Computed properties of Cs2AlGaS4 (C2)

This crystal was built from CsGaS2 (C2/c) by replacing 50% of the Ga by Al in an ordered pattern.

VASP relaxed the cell in r2SCAN, with PBE PAW potentials (Al, S, Ga_d, Cs_sv), a 450 eV cutoff, Gaussian smearing of 0.02 eV. That geometry also served for G0W0@PBE (VASP). A copy was also relaxed with PBEsol (GPAW) and the machine-learned potential SevenNet-l3i5.

Computing times, on virtual CPUs of a shared Intel Xeon server
Method | k-points | One run
r2SCAN (VASP) | 4×4×5 | not given
r2SCAN (GPAW) | 4×4×5 | 3.3 min on 2 CPUs
PBEsol (GPAW) | 4×4×5 | 64 s on 2 CPUs
SCAN (GPAW) | 4×4×5 | 3.3 min on 4 CPUs
PBE0@PBE (GPAW) | 2×2×3 | 44 s on 2 CPUs
G0W0@PBE (VASP) | 2×2×2 | not given
SevenNet-l3i5 | n/a | under 1 s on 1 CPU
One run is the wall time to compute the 8-atom cell from scratch, at fixed geometry with those k-points, plus any analysis of its bands, orbitals and charges, which differs between methods.

The G0W0@PBE gap is rough, as its k-mesh is coarse. The formation energy's elemental references include the S8 molecule.

Monoclinic, C2 (No. 5), with a = 7.520 Å, b = 12.371 Å, c = 5.839 Å, β = 112.5°
S 4c (0.322, 0.4013, 0.161), 4c (0.179, 0.0983, 0.346)
Al 2b (0, 0.9973, 1/2)
Ga 2a (0, 0.0028, 0)
Cs 2a (0, 0.6458, 0), 2b (0, 0.3549, 1/2)

Cs has 8 S at 3.69 to 3.76 Å; Al has 4 S at 2.26 Å; Ga has 4 S at 2.28 to 2.29 Å.

At 0 K, PBEsol finds no imaginary vibration at the zone centre.

Property | r2SCAN | G0W0@PBE | PBEsol | SevenNet-l3i5
Band gap (eV) | 3.80 | 5.02 | 3.15 | n/a
Formation energy (eV/atom) | −1.412 | n/a | −1.218 | −1.216
Volume per atom (Å³) | 31.36 | n/a | 30.16 | 32.92
Bulk modulus (GPa) | 17 | n/a | 17 | 12
Harmonic-mean electron mass (m_e) | 0.394 | n/a | 0.365 | n/a
Harmonic-mean hole mass (m_e) | 2.08 | n/a | 1.94 | n/a
Shear modulus (GPa) | 8 | n/a | 8 | 6

In r2SCAN the gap is nearly direct; the valence edge is mainly S p; the conduction edge is mainly Ga s, S s and S p.